Relaxed structures: SnGe3S4

In SnGe3S4, every Sn atom was replaced by Ni or Pb. Each began in the structure of SnGe3S4, and the atoms and the lattice relaxed within its symmetry.

SnGe3S4 (Pmmm), unstable to distortion according to a learned potential, relaxed in PBEsol (VASP):
{"group": "Pmmm", "cell": {"a": 3.842, "b": 5.456, "c": 7.718}, "sites": [["Ge", "1c", 0, 0, 0.5], ["Ge", "2t", 0.5, 0.5, 0.2551], ["S", "1e", 0, 0.5, 0], ["S", "1g", 0, 0.5, 0.5], ["S", "2s", 0.5, 0, 0.2644], ["Sn", "1a", 0, 0, 0]]}

NiGe3S4 (Pmmm), held on the lattice of SnGe3S4, spin-polarized, relaxed in PBEsol (VASP):
{"group": "Pmmm", "cell": {"a": 3.842, "b": 5.456, "c": 7.719}, "sites": [["Ge", "1c", 0, 0, 0.5], ["Ge", "2t", 0.5, 0.5, 0.2387], ["Ni", "1a", 0, 0, 0], ["S", "1e", 0, 0.5, 0], ["S", "1g", 0, 0.5, 0.5], ["S", "2s", 0.5, 0, 0.2142]]}
